Relaxed structures: Cs2TcFCl5

In Cs2TcFCl5, a fraction x of the Cs atoms was replaced by Tl. Every composition used one cell of 9 atoms with 2 of these sites, and the atoms and the lattice relaxed.

CsTlTcFCl5 (Imm2), relaxed in PBEsol:
{"group": "Imm2", "cell": {"a": 6.806, "b": 7.106, "c": 9.635}, "sites": [["Cl", "2a", 0, 0, 0.0098], ["Cl", "8e", 0.2414, 0.2337, 0.2521], ["Cs", "2b", 0, 0.5, 0.0065], ["F", "2a", 0, 0, 0.4485], ["Tc", "2a", 0, 0, 0.2493], ["Tl", "2b", 0, 0.5, 0.4909]]}

CsTlTcFCl5 (Imm2), relaxed in r2SCAN+SOC:
{"group": "Imm2", "cell": {"a": 6.991, "b": 7.211, "c": 9.798}, "sites": [["Cl", "2a", 0, 0, 0.0142], ["Cl", "8e", 0.237, 0.2335, 0.2549], ["Cs", "2b", 0, 0.5, 0.0052], ["F", "2a", 0, 0, 0.4458], ["Tc", "2a", 0, 0, 0.2508], ["Tl", "2b", 0, 0.5, 0.4781]]}

Tl2TcFCl5 (I4mm), unstable to distortion according to a learned potential, relaxed in PBEsol:
{"group": "I4mm", "cell": {"a": 6.902, "c": 9.024}, "sites": [["Cl", "2a", 0, 0, 0.0032], ["Cl", "8c", 0.2387, 0.2387, 0.7485], ["F", "2a", 0, 0, 0.5377], ["Tc", "2a", 0, 0, 0.7499], ["Tl", "4b", 0, 0.5, 0.0008]]}

Tl2TcFCl5 (I4mm), unstable to distortion according to a learned potential, relaxed in r2SCAN+SOC:
{"group": "I4mm", "cell": {"a": 7.074, "c": 9.047}, "sites": [["Cl", "2a", 0, 0, 0.0032], ["Cl", "8c", 0.2358, 0.2358, 0.7477], ["F", "2a", 0, 0, 0.5398], ["Tc", "2a", 0, 0, 0.75], ["Tl", "4b", 0, 0.5, 0.0014]]}
